Relaxed structures: VW3CN3

In VW3CN3, every V atom was replaced by Ti, Nb or Ta. Each began in the structure of VW3CN3, and the atoms and the lattice relaxed within its symmetry.

VW3CN3 (Pmm2), relaxed in r2SCAN (our DFT code):
{"group": "Pmm2", "cell": {"a": 2.798, "b": 2.859, "c": 9.845}, "sites": [["C", "1b", 0, 0.5, 0.4141], ["N", "1a", 0, 0, 0.1604], ["N", "1a", 0, 0, 0.6716], ["N", "1b", 0, 0.5, 0.9199], ["V", "1c", 0.5, 0, 0.997], ["W", "1c", 0.5, 0, 0.4997], ["W", "1d", 0.5, 0.5, 0.2454], ["W", "1d", 0.5, 0.5, 0.7585]]}

VW3CN3 (Pmm2), relaxed in PBEsol (our DFT code):
{"group": "Pmm2", "cell": {"a": 2.788, "b": 2.846, "c": 9.797}, "sites": [["C", "1b", 0, 0.5, 0.4138], ["N", "1a", 0, 0, 0.1599], ["N", "1a", 0, 0, 0.6717], ["N", "1b", 0, 0.5, 0.9205], ["V", "1c", 0.5, 0, 0.9973], ["W", "1c", 0.5, 0, 0.5002], ["W", "1d", 0.5, 0.5, 0.2448], ["W", "1d", 0.5, 0.5, 0.7584]]}

VW3CN3 (Pmm2), relaxed in LDA (VASP):
{"group": "Pmm2", "cell": {"a": 2.777, "b": 2.835, "c": 9.762}, "sites": [["C", "1b", 0, 0.5, 0.4137], ["N", "1a", 0, 0, 0.1595], ["N", "1a", 0, 0, 0.6718], ["N", "1b", 0, 0.5, 0.921], ["V", "1c", 0.5, 0, 0.9975], ["W", "1c", 0.5, 0, 0.5004], ["W", "1d", 0.5, 0.5, 0.2444], ["W", "1d", 0.5, 0.5, 0.7584]]}

VW3CN3 (Pmm2), relaxed in r2SCAN-L (VASP):
{"group": "Pmm2", "cell": {"a": 2.814, "b": 2.872, "c": 9.887}, "sites": [["C", "1b", 0, 0.5, 0.414], ["N", "1a", 0, 0, 0.16], ["N", "1a", 0, 0, 0.6716], ["N", "1b", 0, 0.5, 0.9203], ["V", "1c", 0.5, 0, 0.997], ["W", "1c", 0.5, 0, 0.4996], ["W", "1d", 0.5, 0.5, 0.2454], ["W", "1d", 0.5, 0.5, 0.7586]]}

VW3CN3 (Pmm2), relaxed in r2SCAN+SOC (our DFT code):
{"group": "Pmm2", "cell": {"a": 2.798, "b": 2.859, "c": 9.845}, "sites": [["C", "1b", 0, 0.5, 0.4141], ["N", "1a", 0, 0, 0.1604], ["N", "1a", 0, 0, 0.6717], ["N", "1b", 0, 0.5, 0.9199], ["V", "1c", 0.5, 0, 0.9972], ["W", "1c", 0.5, 0, 0.4997], ["W", "1d", 0.5, 0.5, 0.2454], ["W", "1d", 0.5, 0.5, 0.7583]]}

VW3CN3 (Pmm2), relaxed in HSE06 (our DFT code):
{"group": "Pmm2", "cell": {"a": 2.779, "b": 2.847, "c": 9.803}, "sites": [["C", "1b", 0, 0.5, 0.414], ["N", "1a", 0, 0, 0.16], ["N", "1a", 0, 0, 0.6717], ["N", "1b", 0, 0.5, 0.9209], ["V", "1c", 0.5, 0, 0.9969], ["W", "1c", 0.5, 0, 0.4994], ["W", "1d", 0.5, 0.5, 0.2449], ["W", "1d", 0.5, 0.5, 0.7589]]}

TiW3CN3 (Pmm2), relaxed in PBEsol (our DFT code):
{"group": "Pmm2", "cell": {"a": 2.795, "b": 2.868, "c": 9.909}, "sites": [["C", "1b", 0, 0.5, 0.4165], ["N", "1a", 0, 0, 0.1637], ["N", "1a", 0, 0, 0.6702], ["N", "1b", 0, 0.5, 0.9142], ["Ti", "1c", 0.5, 0, 0.9981], ["W", "1c", 0.5, 0, 0.5012], ["W", "1d", 0.5, 0.5, 0.2485], ["W", "1d", 0.5, 0.5, 0.7543]]}

TiW3CN3 (Pmm2), relaxed in LDA (VASP):
{"group": "Pmm2", "cell": {"a": 2.784, "b": 2.857, "c": 9.87}, "sites": [["C", "1b", 0, 0.5, 0.4163], ["N", "1a", 0, 0, 0.1633], ["N", "1a", 0, 0, 0.6704], ["N", "1b", 0, 0.5, 0.9149], ["Ti", "1c", 0.5, 0, 0.998], ["W", "1c", 0.5, 0, 0.5013], ["W", "1d", 0.5, 0.5, 0.2481], ["W", "1d", 0.5, 0.5, 0.7544]]}

TiW3CN3 (Pmm2), relaxed in r2SCAN-L (VASP):
{"group": "Pmm2", "cell": {"a": 2.822, "b": 2.894, "c": 9.994}, "sites": [["C", "1b", 0, 0.5, 0.4166], ["N", "1a", 0, 0, 0.1635], ["N", "1a", 0, 0, 0.6703], ["N", "1b", 0, 0.5, 0.9144], ["Ti", "1c", 0.5, 0, 0.9982], ["W", "1c", 0.5, 0, 0.5006], ["W", "1d", 0.5, 0.5, 0.2487], ["W", "1d", 0.5, 0.5, 0.7544]]}

TiW3CN3 (Pmm2), relaxed in r2SCAN+SOC (our DFT code):
{"group": "Pmm2", "cell": {"a": 2.808, "b": 2.882, "c": 9.949}, "sites": [["C", "1b", 0, 0.5, 0.4167], ["N", "1a", 0, 0, 0.1641], ["N", "1a", 0, 0, 0.6702], ["N", "1b", 0, 0.5, 0.9137], ["Ti", "1c", 0.5, 0, 0.9983], ["W", "1c", 0.5, 0, 0.5008], ["W", "1d", 0.5, 0.5, 0.2489], ["W", "1d", 0.5, 0.5, 0.754]]}

TiW3CN3 (Pmm2), relaxed in HSE06 (our DFT code):
{"group": "Pmm2", "cell": {"a": 2.793, "b": 2.871, "c": 9.897}, "sites": [["C", "1b", 0, 0.5, 0.4167], ["N", "1a", 0, 0, 0.164], ["N", "1a", 0, 0, 0.6704], ["N", "1b", 0, 0.5, 0.914], ["Ti", "1c", 0.5, 0, 0.9984], ["W", "1c", 0.5, 0, 0.5009], ["W", "1d", 0.5, 0.5, 0.2485], ["W", "1d", 0.5, 0.5, 0.7538]]}

NbW3CN3 (Pmm2), relaxed in PBEsol (our DFT code):
{"group": "Pmm2", "cell": {"a": 2.837, "b": 2.887, "c": 10.0}, "sites": [["C", "1b", 0, 0.5, 0.417], ["N", "1a", 0, 0, 0.1697], ["N", "1a", 0, 0, 0.6677], ["N", "1b", 0, 0.5, 0.9118], ["Nb", "1c", 0.5, 0, 0.9989], ["W", "1c", 0.5, 0, 0.5001], ["W", "1d", 0.5, 0.5, 0.2523], ["W", "1d", 0.5, 0.5, 0.7492]]}

NbW3CN3 (Pmm2), relaxed in LDA (VASP):
{"group": "Pmm2", "cell": {"a": 2.83, "b": 2.88, "c": 9.98}, "sites": [["C", "1b", 0, 0.5, 0.4173], ["N", "1a", 0, 0, 0.1709], ["N", "1a", 0, 0, 0.6673], ["N", "1b", 0, 0.5, 0.9105], ["Nb", "1c", 0.5, 0, 0.999], ["W", "1c", 0.5, 0, 0.5005], ["W", "1d", 0.5, 0.5, 0.2527], ["W", "1d", 0.5, 0.5, 0.7485]]}

NbW3CN3 (Pmm2), relaxed in r2SCAN-L (VASP):
{"group": "Pmm2", "cell": {"a": 2.863, "b": 2.913, "c": 10.088}, "sites": [["C", "1b", 0, 0.5, 0.4169], ["N", "1a", 0, 0, 0.1693], ["N", "1a", 0, 0, 0.6676], ["N", "1b", 0, 0.5, 0.9123], ["Nb", "1c", 0.5, 0, 0.9989], ["W", "1c", 0.5, 0, 0.4994], ["W", "1d", 0.5, 0.5, 0.2527], ["W", "1d", 0.5, 0.5, 0.7495]]}

NbW3CN3 (Pmm2), relaxed in r2SCAN+SOC (our DFT code):
{"group": "Pmm2", "cell": {"a": 2.848, "b": 2.901, "c": 10.055}, "sites": [["C", "1b", 0, 0.5, 0.4171], ["N", "1a", 0, 0, 0.1698], ["N", "1a", 0, 0, 0.6676], ["N", "1b", 0, 0.5, 0.9117], ["Nb", "1c", 0.5, 0, 0.9989], ["W", "1c", 0.5, 0, 0.4995], ["W", "1d", 0.5, 0.5, 0.2529], ["W", "1d", 0.5, 0.5, 0.7492]]}

NbW3CN3 (Pmm2), relaxed in HSE06 (our DFT code):
{"group": "Pmm2", "cell": {"a": 2.83, "b": 2.889, "c": 10.01}, "sites": [["C", "1b", 0, 0.5, 0.4172], ["N", "1a", 0, 0, 0.1695], ["N", "1a", 0, 0, 0.6675], ["N", "1b", 0, 0.5, 0.9121], ["Nb", "1c", 0.5, 0, 0.9988], ["W", "1c", 0.5, 0, 0.4994], ["W", "1d", 0.5, 0.5, 0.2528], ["W", "1d", 0.5, 0.5, 0.7495]]}

TaW3CN3 (Pmm2), relaxed in PBEsol (our DFT code):
{"group": "Pmm2", "cell": {"a": 2.842, "b": 2.887, "c": 9.985}, "sites": [["C", "1b", 0, 0.5, 0.4165], ["N", "1a", 0, 0, 0.1678], ["N", "1a", 0, 0, 0.6678], ["N", "1b", 0, 0.5, 0.9149], ["Ta", "1c", 0.5, 0, 0.9997], ["W", "1c", 0.5, 0, 0.4997], ["W", "1d", 0.5, 0.5, 0.2518], ["W", "1d", 0.5, 0.5, 0.7485]]}

TaW3CN3 (Pmm2), relaxed in LDA (VASP):
{"group": "Pmm2", "cell": {"a": 2.83, "b": 2.876, "c": 9.952}, "sites": [["C", "1b", 0, 0.5, 0.4166], ["N", "1a", 0, 0, 0.1678], ["N", "1a", 0, 0, 0.6676], ["N", "1b", 0, 0.5, 0.915], ["Ta", "1c", 0.5, 0, 0.9997], ["W", "1c", 0.5, 0, 0.5], ["W", "1d", 0.5, 0.5, 0.2517], ["W", "1d", 0.5, 0.5, 0.7484]]}

TaW3CN3 (Pmm2), relaxed in r2SCAN-L (VASP):
{"group": "Pmm2", "cell": {"a": 2.869, "b": 2.913, "c": 10.071}, "sites": [["C", "1b", 0, 0.5, 0.4163], ["N", "1a", 0, 0, 0.1673], ["N", "1a", 0, 0, 0.6677], ["N", "1b", 0, 0.5, 0.9158], ["Ta", "1c", 0.5, 0, 0.9997], ["W", "1c", 0.5, 0, 0.4989], ["W", "1d", 0.5, 0.5, 0.2521], ["W", "1d", 0.5, 0.5, 0.7488]]}

TaW3CN3 (Pmm2), relaxed in r2SCAN+SOC (our DFT code):
{"group": "Pmm2", "cell": {"a": 2.852, "b": 2.898, "c": 10.033}, "sites": [["C", "1b", 0, 0.5, 0.4163], ["N", "1a", 0, 0, 0.1675], ["N", "1a", 0, 0, 0.6677], ["N", "1b", 0, 0.5, 0.9154], ["Ta", "1c", 0.5, 0, 0.9998], ["W", "1c", 0.5, 0, 0.4989], ["W", "1d", 0.5, 0.5, 0.2521], ["W", "1d", 0.5, 0.5, 0.7488]]}

TaW3CN3 (Pmm2), relaxed in HSE06 (our DFT code):
{"group": "Pmm2", "cell": {"a": 2.836, "b": 2.89, "c": 9.995}, "sites": [["C", "1b", 0, 0.5, 0.4168], ["N", "1a", 0, 0, 0.1678], ["N", "1a", 0, 0, 0.6674], ["N", "1b", 0, 0.5, 0.915], ["Ta", "1c", 0.5, 0, 0.9996], ["W", "1c", 0.5, 0, 0.4989], ["W", "1d", 0.5, 0.5, 0.2524], ["W", "1d", 0.5, 0.5, 0.7487]]}

TaW3CN3 (Pmm2), held on the lattice of VW3CN3, relaxed in r2SCAN (our DFT code):
{"group": "Pmm2", "cell": {"a": 2.798, "b": 2.86, "c": 9.845}, "sites": [["C", "1b", 0, 0.5, 0.4166], ["N", "1a", 0, 0, 0.1677], ["N", "1a", 0, 0, 0.6679], ["N", "1b", 0, 0.5, 0.9151], ["Ta", "1c", 0.5, 0, 0.9995], ["W", "1c", 0.5, 0, 0.4995], ["W", "1d", 0.5, 0.5, 0.2517], ["W", "1d", 0.5, 0.5, 0.7487]]}

TaW3CN3 (Pmm2), held on the lattice of VW3CN3, relaxed in PBEsol (our DFT code):
{"group": "Pmm2", "cell": {"a": 2.788, "b": 2.846, "c": 9.797}, "sites": [["C", "1b", 0, 0.5, 0.4167], ["N", "1a", 0, 0, 0.1679], ["N", "1a", 0, 0, 0.6679], ["N", "1b", 0, 0.5, 0.9148], ["Ta", "1c", 0.5, 0, 0.9995], ["W", "1c", 0.5, 0, 0.5], ["W", "1d", 0.5, 0.5, 0.2514], ["W", "1d", 0.5, 0.5, 0.7485]]}

TaW3CN3 (Pmm2), held on the lattice of VW3CN3, relaxed in LDA (VASP):
{"group": "Pmm2", "cell": {"a": 2.777, "b": 2.835, "c": 9.762}, "sites": [["C", "1b", 0, 0.5, 0.4167], ["N", "1a", 0, 0, 0.1677], ["N", "1a", 0, 0, 0.6678], ["N", "1b", 0, 0.5, 0.915], ["Ta", "1c", 0.5, 0, 0.9995], ["W", "1c", 0.5, 0, 0.5001], ["W", "1d", 0.5, 0.5, 0.2512], ["W", "1d", 0.5, 0.5, 0.7485]]}

TaW3CN3 (Pmm2), held on the lattice of VW3CN3, relaxed in r2SCAN-L (VASP):
{"group": "Pmm2", "cell": {"a": 2.814, "b": 2.872, "c": 9.887}, "sites": [["C", "1b", 0, 0.5, 0.4166], ["N", "1a", 0, 0, 0.1675], ["N", "1a", 0, 0, 0.6678], ["N", "1b", 0, 0.5, 0.9155], ["Ta", "1c", 0.5, 0, 0.9996], ["W", "1c", 0.5, 0, 0.4992], ["W", "1d", 0.5, 0.5, 0.2517], ["W", "1d", 0.5, 0.5, 0.7487]]}

TaW3CN3 (Pmm2), held on the lattice of VW3CN3, relaxed in r2SCAN+SOC (our DFT code):
{"group": "Pmm2", "cell": {"a": 2.798, "b": 2.859, "c": 9.845}, "sites": [["C", "1b", 0, 0.5, 0.4166], ["N", "1a", 0, 0, 0.1676], ["N", "1a", 0, 0, 0.6678], ["N", "1b", 0, 0.5, 0.9152], ["Ta", "1c", 0.5, 0, 0.9996], ["W", "1c", 0.5, 0, 0.4993], ["W", "1d", 0.5, 0.5, 0.2517], ["W", "1d", 0.5, 0.5, 0.7488]]}

TaW3CN3 (Pmm2), held on the lattice of VW3CN3, relaxed in HSE06 (our DFT code):
{"group": "Pmm2", "cell": {"a": 2.779, "b": 2.847, "c": 9.803}, "sites": [["C", "1b", 0, 0.5, 0.417], ["N", "1a", 0, 0, 0.1679], ["N", "1a", 0, 0, 0.6674], ["N", "1b", 0, 0.5, 0.9148], ["Ta", "1c", 0.5, 0, 0.9995], ["W", "1c", 0.5, 0, 0.4993], ["W", "1d", 0.5, 0.5, 0.252], ["W", "1d", 0.5, 0.5, 0.7487]]}
